Relaxed structures: GdGa2

A uniaxial stress strained GdGa2 along [1-100]. Positive strain is tensile. The atoms and the rest of the lattice relaxed, so that the only stress is the imposed one.

GdGa2 (P6/mmm), +1% uniaxial strain along [1-100], spin-polarized, relaxed in PBEsol (VASP):
{"group": "Cmmm", "cell": {"a": 4.18, "b": 7.326, "c": 4.056}, "sites": [["Ga", "4j", 0, 0.3339, 0.5], ["Gd", "2a", 0, 0, 0]]}

GdGa2 (P6/mmm), +1% uniaxial strain along [1-100], spin-polarized, relaxed in r2SCAN (VASP):
{"group": "Cmmm", "cell": {"a": 4.187, "b": 7.341, "c": 4.174}, "sites": [["Ga", "4j", 0, 0.3338, 0.5], ["Gd", "2a", 0, 0, 0]]}

GdGa2 (P6/mmm), +2% uniaxial strain along [1-100], spin-polarized, relaxed in PBEsol (VASP):
{"group": "Cmmm", "cell": {"a": 4.175, "b": 7.398, "c": 4.037}, "sites": [["Ga", "4j", 0, 0.3343, 0.5], ["Gd", "2a", 0, 0, 0]]}

GdGa2 (P6/mmm), +2% uniaxial strain along [1-100], spin-polarized, relaxed in r2SCAN (VASP):
{"group": "Cmmm", "cell": {"a": 4.178, "b": 7.414, "c": 4.166}, "sites": [["Ga", "4j", 0, 0.3343, 0.5], ["Gd", "2a", 0, 0, 0]]}

GdGa2 (P6/mmm), +3% uniaxial strain along [1-100], spin-polarized, relaxed in PBEsol (VASP):
{"group": "Cmmm", "cell": {"a": 4.176, "b": 7.471, "c": 4.006}, "sites": [["Ga", "4j", 0, 0.3346, 0.5], ["Gd", "2a", 0, 0, 0]]}

GdGa2 (P6/mmm), +3% uniaxial strain along [1-100], spin-polarized, relaxed in r2SCAN (VASP):
{"group": "Cmmm", "cell": {"a": 4.169, "b": 7.486, "c": 4.159}, "sites": [["Ga", "4j", 0, 0.3347, 0.5], ["Gd", "2a", 0, 0, 0]]}

GdGa2 (P6/mmm), +3% uniaxial strain along [1-100], other dimensions held, spin-polarized, relaxed in PBEsol (VASP):
{"group": "Cmmm", "cell": {"a": 4.188, "b": 7.471, "c": 4.072}, "sites": [["Ga", "4j", 0, 0.3346, 0.5], ["Gd", "2a", 0, 0, 0]]}

GdGa2 (P6/mmm), +3% uniaxial strain along [1-100], other dimensions held, spin-polarized, relaxed in r2SCAN (VASP):
{"group": "Cmmm", "cell": {"a": 4.196, "b": 7.486, "c": 4.183}, "sites": [["Ga", "4j", 0, 0.3345, 0.5], ["Gd", "2a", 0, 0, 0]]}
